Relaxed structures: CdZn2SeTe2

In CdZn2SeTe2, a fraction x of the Cd atoms was replaced by Hg. Every composition used one cell of 12 atoms with 2 of these sites, and the atoms and the lattice relaxed.

CdZn2SeTe2 (P2), relaxed in r2SCAN (our DFT code):
{"group": "P2", "cell": {"a": 4.157, "b": 9.755, "c": 4.313, "beta": 117.75}, "sites": [["Cd", "1c", 0.5, 0.3204, 0], ["Se", "1d", 0.5, 0.1522, 0.5], ["Te", "1b", 0, 0.507, 0.5], ["Te", "1c", 0.5, 0.8404, 0], ["Zn", "1b", 0, 0.0037, 0.5], ["Zn", "1d", 0.5, 0.6762, 0.5]]}

CdZn2SeTe2 (P2), relaxed in HISS (our DFT code):
{"group": "P2", "cell": {"a": 4.157, "b": 9.712, "c": 4.298, "beta": 117.79}, "sites": [["Cd", "1c", 0.5, 0.3207, 0], ["Se", "1d", 0.5, 0.153, 0.5], ["Te", "1b", 0, 0.5062, 0.5], ["Te", "1c", 0.5, 0.8404, 0], ["Zn", "1b", 0, 0.0041, 0.5], ["Zn", "1d", 0.5, 0.6755, 0.5]]}

CdZn2SeTe2 (P2), relaxed in optB88-vdW (CP2K):
{"group": "P2", "cell": {"a": 4.227, "b": 9.92, "c": 4.38, "beta": 117.71}, "sites": [["Cd", "1c", 0.5, 0.3201, 0], ["Se", "1d", 0.5, 0.1523, 0.5], ["Te", "1b", 0, 0.5065, 0.5], ["Te", "1c", 0.5, 0.8408, 0], ["Zn", "1b", 0, 0.0043, 0.5], ["Zn", "1d", 0.5, 0.676, 0.5]]}

CdHgZn4Se2Te4 (P2), relaxed in PBEsol (our DFT code):
{"group": "P2", "cell": {"a": 4.363, "b": 9.585, "c": 7.213, "beta": 92.35}, "sites": [["Cd", "1a", 0, 0.6803, 0], ["Hg", "1d", 0.5, 0.678, 0.5], ["Se", "2e", 0.2478, 0.8494, 0.7507], ["Te", "1a", 0, 0.1588, 0], ["Te", "1b", 0, 0.4916, 0.5], ["Te", "1c", 0.5, 0.4937, 0], ["Te", "1d", 0.5, 0.1601, 0.5], ["Zn", "1b", 0, 0.9965, 0.5], ["Zn", "1c", 0.5, 0.9957, 0], ["Zn", "2e", 0.2517, 0.3232, 0.7515]]}

CdHgZn4Se2Te4 (P2), relaxed in HISS (our DFT code):
{"group": "P2", "cell": {"a": 4.377, "b": 9.69, "c": 7.251, "beta": 92.14}, "sites": [["Cd", "1a", 0, 0.6798, 0], ["Hg", "1d", 0.5, 0.6771, 0.5], ["Se", "2e", 0.2495, 0.848, 0.7502], ["Te", "1a", 0, 0.1591, 0], ["Te", "1b", 0, 0.4936, 0.5], ["Te", "1c", 0.5, 0.4941, 0], ["Te", "1d", 0.5, 0.1606, 0.5], ["Zn", "1b", 0, 0.9956, 0.5], ["Zn", "1c", 0.5, 0.9954, 0], ["Zn", "2e", 0.2515, 0.3244, 0.7514]]}

CdHgZn4Se2Te4 (P2), relaxed in optB88-vdW (CP2K):
{"group": "P2", "cell": {"a": 4.466, "b": 9.922, "c": 7.382, "beta": 92.47}, "sites": [["Cd", "1a", 0, 0.6802, 0], ["Hg", "1d", 0.5, 0.6795, 0.5], ["Se", "2e", 0.246, 0.85, 0.7516], ["Te", "1a", 0, 0.1591, 0], ["Te", "1b", 0, 0.491, 0.5], ["Te", "1c", 0.5, 0.4939, 0], ["Te", "1d", 0.5, 0.1595, 0.5], ["Zn", "1b", 0, 0.9961, 0.5], ["Zn", "1c", 0.5, 0.9954, 0], ["Zn", "2e", 0.2522, 0.3227, 0.7513]]}

HgZn2SeTe2 (P2), relaxed in r2SCAN (our DFT code) (doubtful: two programs disagree under PBEsol):
{"group": "P2", "cell": {"a": 4.172, "b": 9.73, "c": 4.336, "beta": 117.72}, "sites": [["Hg", "1c", 0.5, 0.3218, 0], ["Se", "1d", 0.5, 0.1491, 0.5], ["Te", "1b", 0, 0.5081, 0.5], ["Te", "1c", 0.5, 0.84, 0], ["Zn", "1b", 0, 0.0042, 0.5], ["Zn", "1d", 0.5, 0.6769, 0.5]]}

HgZn2SeTe2 (P2), relaxed in PBEsol (our DFT code) (doubtful: two programs disagree under PBEsol):
{"group": "P2", "cell": {"a": 4.146, "b": 9.569, "c": 4.302, "beta": 117.68}, "sites": [["Hg", "1c", 0.5, 0.3214, 0], ["Se", "1d", 0.5, 0.1493, 0.5], ["Te", "1b", 0, 0.5079, 0.5], ["Te", "1c", 0.5, 0.8405, 0], ["Zn", "1b", 0, 0.004, 0.5], ["Zn", "1d", 0.5, 0.677, 0.5]]}

HgZn2SeTe2 (P2), relaxed in HISS (our DFT code):
{"group": "P2", "cell": {"a": 4.173, "b": 9.665, "c": 4.311, "beta": 117.79}, "sites": [["Hg", "1c", 0.5, 0.3222, 0], ["Se", "1d", 0.5, 0.1512, 0.5], ["Te", "1b", 0, 0.5061, 0.5], ["Te", "1c", 0.5, 0.84, 0], ["Zn", "1b", 0, 0.0049, 0.5], ["Zn", "1d", 0.5, 0.6756, 0.5]]}
